Relaxed structures: MgY2Rh3

In MgY2Rh3, one Rh atom in 18 (next to 4 Mg and 4 Y) was replaced by Pd or Ir. All runs used one cell of 36 atoms, in which the atoms and the lattice relaxed.

MgY2Rh3 (P-3m1), relaxed in PBEsol:
{"group": "P-3m1", "cell": {"a": 4.654, "c": 11.401}, "sites": [["Mg", "2d", "1/3", "2/3", 0.337], ["Rh", "2c", 0, 0, 0.2537], ["Rh", "2d", "1/3", "2/3", 0.0865], ["Rh", "2d", "1/3", "2/3", 0.5793], ["Y", "1a", 0, 0, 0], ["Y", "1b", 0, 0, 0.5], ["Y", "2d", "1/3", "2/3", 0.8197]]}

MgY2Rh3 (P-3m1), relaxed in HSE06:
{"group": "P-3m1", "cell": {"a": 4.684, "c": 11.478}, "sites": [["Mg", "2d", "1/3", "2/3", 0.6623], ["Rh", "2c", 0, 0, 0.2538], ["Rh", "2d", "1/3", "2/3", 0.4208], ["Rh", "2d", "1/3", "2/3", 0.9132], ["Y", "1a", 0, 0, 0], ["Y", "1b", 0, 0, 0.5], ["Y", "2d", "1/3", "2/3", 0.1815]]}

Pd substituting for Rh (next to 4 Mg and 4 Y) in MgY2Rh3 (P-3m1), 1 in 18, relaxed in r2SCAN:
{"group": "P31m", "cell": {"a": 8.142, "c": 11.504}, "sites": [["Mg", "1a", 0, 0, 0.3348], ["Mg", "2b", "1/3", "2/3", 0.3369], ["Mg", "3c", 0, 0.6646, 0.6635], ["Pd", "1a", 0, 0, 0.577], ["Rh", "1a", 0, 0, 0.0869], ["Rh", "2b", "1/3", "2/3", 0.0871], ["Rh", "2b", "1/3", "2/3", 0.5794], ["Rh", "3c", 0, 0.3325, 0.2542], ["Rh", "3c", 0, 0.3329, 0.746], ["Rh", "3c", 0, 0.6675, 0.913], ["Rh", "3c", 0, 0.6685, 0.4211], ["Y", "1a", 0, 0, 0.8219], ["Y", "2b", "1/3", "2/3", 0.8196], ["Y", "3c", 0, 0.334, 0.0003], ["Y", "3c", 0, 0.3379, 0.499], ["Y", "3c", 0, 0.6663, 0.1808]]}

Pd substituting for Rh (next to 4 Mg and 4 Y) in MgY2Rh3 (P-3m1), 1 in 18, relaxed in PBEsol:
{"group": "P31m", "cell": {"a": 8.077, "c": 11.402}, "sites": [["Mg", "1a", 0, 0, 0.6654], ["Mg", "2b", "1/3", "2/3", 0.6637], ["Mg", "3c", 0, 0.3349, 0.336], ["Pd", "1a", 0, 0, 0.4227], ["Rh", "1a", 0, 0, 0.9138], ["Rh", "2b", "1/3", "2/3", 0.4205], ["Rh", "2b", "1/3", "2/3", 0.9136], ["Rh", "3c", 0, 0.3315, 0.5791], ["Rh", "3c", 0, 0.3325, 0.0863], ["Rh", "3c", 0, 0.667, 0.2532], ["Rh", "3c", 0, 0.6674, 0.7466], ["Y", "1a", 0, 0, 0.1773], ["Y", "2b", "1/3", "2/3", 0.1798], ["Y", "3c", 0, 0.3336, 0.8199], ["Y", "3c", 0, 0.6621, 0.501], ["Y", "3c", 0, 0.6659, 0.9997]]}

Pd substituting for Rh (next to 4 Mg and 4 Y) in MgY2Rh3 (P-3m1), 1 in 18, relaxed in HSE06:
{"group": "P31m", "cell": {"a": 8.128, "c": 11.486}, "sites": [["Mg", "1a", 0, 0, 0.3344], ["Mg", "2b", "1/3", "2/3", 0.3368], ["Mg", "3c", 0, 0.6641, 0.6636], ["Pd", "1a", 0, 0, 0.5772], ["Rh", "1a", 0, 0, 0.0864], ["Rh", "2b", "1/3", "2/3", 0.0867], ["Rh", "2b", "1/3", "2/3", 0.5796], ["Rh", "3c", 0, 0.3324, 0.2535], ["Rh", "3c", 0, 0.3329, 0.7467], ["Rh", "3c", 0, 0.6676, 0.9134], ["Rh", "3c", 0, 0.6684, 0.4209], ["Y", "1a", 0, 0, 0.8219], ["Y", "2b", "1/3", "2/3", 0.8194], ["Y", "3c", 0, 0.334, 0.0004], ["Y", "3c", 0, 0.3384, 0.4989], ["Y", "3c", 0, 0.6662, 0.1811]]}

Ir substituting for Rh (next to 4 Mg and 4 Y) in MgY2Rh3 (P-3m1), 1 in 18, relaxed in r2SCAN:
{"group": "P31m", "cell": {"a": 8.126, "c": 11.504}, "sites": [["Ir", "1a", 0, 0, 0.4211], ["Mg", "1a", 0, 0, 0.6613], ["Mg", "2b", "1/3", "2/3", 0.6626], ["Mg", "3c", 0, 0.3305, 0.3379], ["Rh", "1a", 0, 0, 0.9121], ["Rh", "2b", "1/3", "2/3", 0.4208], ["Rh", "2b", "1/3", "2/3", 0.9129], ["Rh", "3c", 0, 0.3322, 0.5793], ["Rh", "3c", 0, 0.3339, 0.087], ["Rh", "3c", 0, 0.6661, 0.2544], ["Rh", "3c", 0, 0.6663, 0.7458], ["Y", "1a", 0, 0, 0.1797], ["Y", "2b", "1/3", "2/3", 0.1814], ["Y", "3c", 0, 0.3332, 0.8189], ["Y", "3c", 0, 0.6653, 0.5002], ["Y", "3c", 0, 0.6664, 0.9999]]}

Ir substituting for Rh (next to 4 Mg and 4 Y) in MgY2Rh3 (P-3m1), 1 in 18, relaxed in PBEsol:
{"group": "P31m", "cell": {"a": 8.061, "c": 11.407}, "sites": [["Ir", "1a", 0, 0, 0.421], ["Mg", "1a", 0, 0, 0.6623], ["Mg", "2b", "1/3", "2/3", 0.6631], ["Mg", "3c", 0, 0.3311, 0.3373], ["Rh", "1a", 0, 0, 0.9128], ["Rh", "2b", "1/3", "2/3", 0.4206], ["Rh", "2b", "1/3", "2/3", 0.9136], ["Rh", "3c", 0, 0.3321, 0.5794], ["Rh", "3c", 0, 0.3339, 0.0863], ["Rh", "3c", 0, 0.6662, 0.2538], ["Rh", "3c", 0, 0.6664, 0.7466], ["Y", "1a", 0, 0, 0.1791], ["Y", "2b", "1/3", "2/3", 0.1805], ["Y", "3c", 0, 0.3333, 0.8196], ["Y", "3c", 0, 0.6654, 0.5002], ["Y", "3c", 0, 0.6666, 0]]}

Ir substituting for Rh (next to 4 Mg and 4 Y) in MgY2Rh3 (P-3m1), 1 in 18, relaxed in HSE06:
{"group": "P31m", "cell": {"a": 8.111, "c": 11.482}, "sites": [["Ir", "1a", 0, 0, 0.421], ["Mg", "1a", 0, 0, 0.6611], ["Mg", "2b", "1/3", "2/3", 0.6626], ["Mg", "3c", 0, 0.3303, 0.338], ["Rh", "1a", 0, 0, 0.9125], ["Rh", "2b", "1/3", "2/3", 0.4208], ["Rh", "2b", "1/3", "2/3", 0.9132], ["Rh", "3c", 0, 0.3318, 0.5793], ["Rh", "3c", 0, 0.334, 0.0866], ["Rh", "3c", 0, 0.6661, 0.7465], ["Rh", "3c", 0, 0.6664, 0.254], ["Y", "1a", 0, 0, 0.1798], ["Y", "2b", "1/3", "2/3", 0.1818], ["Y", "3c", 0, 0.3331, 0.8185], ["Y", "3c", 0, 0.6651, 0.5002], ["Y", "3c", 0, 0.6663, 0.9999]]}
